Orthorhombic Y2Ta3NbGe4 from first principles

This crystal was built from YTa2Ge2 (I4/mmm) by replacing 25% of the Ta by Nb in an ordered pattern.

Structure relaxed by r2SCAN in the program VASP. Also run on that structure: SOGGA (VASP). Relaxed separately: PBEsol (GPAW) and the machine-learned potential PET-OMAD-S.

Computing times, on virtual CPUs of a shared Intel Xeon server
Method | k-points | One run
r2SCAN (VASP) | 6×6×6 | not given
r2SCAN (GPAW) | 6×6×6 | 4.6 min on 8 CPUs
PBEsol (GPAW) | 6×6×6 | 4.1 min on 2 CPUs
SOGGA (VASP) | 6×6×6 | not given
PET-OMAD-S | n/a | under 1 s on 1 CPU
PBEsol+DMFT (w2dynamics) | 6×6×6 | not given
One run is the wall time to compute the 10-atom cell from scratch, at fixed geometry with those k-points, plus any analysis of its bands, orbitals and charges, which differs between methods. DMFT's k-points and times are for primitive cells, which can have fewer atoms, and one run covers its bands and all the iterations of its loop.

SOGGA is a GGA for solids, which keeps the gradient expansion to second order. The density of states is a broadened average over interpolated bands, and can be 20% or more from the value at the Fermi level itself. The k-mesh alone can make changes of about 3% in the density of states, so its trend here is hardly resolved.

The crystal is orthorhombic (C222). Its primitive cell in POSCAR format:
Y2Ta3NbGe4
1.0
4.0276 4.0276 0
4.0271 -4.0271 0
-2.0138 -2.0138 -5.986
Ge Y Nb Ta
4 2 1 3
Direct
0.1034 0.4996 0.206
0.6025 0.0004 0.206
0.3975 0.0004 0.794
0.8966 0.4996 0.794
0 0 0
0.5 0.5 0
0 0.75 0.5
0.5 0.25 0.5
0.5 0.75 0.5
0 0.25 0.5

Formation energy (eV/atom): r2SCAN gives −0.630, PBEsol gives −0.601, PET-OMAD-S gives −0.602
Volume per atom (Å³): r2SCAN gives 19.42, PBEsol gives 19.01, PET-OMAD-S gives 18.99
Density of states within 0.4 eV of E_F (states/eV per atom): r2SCAN gives 0.29, PBEsol gives 0.32, SOGGA gives 0.33

It has no band gap in r2SCAN, and the states at the Fermi level are mainly Ta d and Y d. Dynamical mean-field theory (PBEsol+DMFT in w2dynamics; U = 3 eV and J = 0.48 eV on Nb d) describes the paramagnet at 600 K. Such results depend on U and J. The paramagnet is a Fermi liquid. It has a mass enhancement of 1.0 and no large unscreened d moment.

At 0 K, PET-OMAD-S finds almost no stiffness against one strain.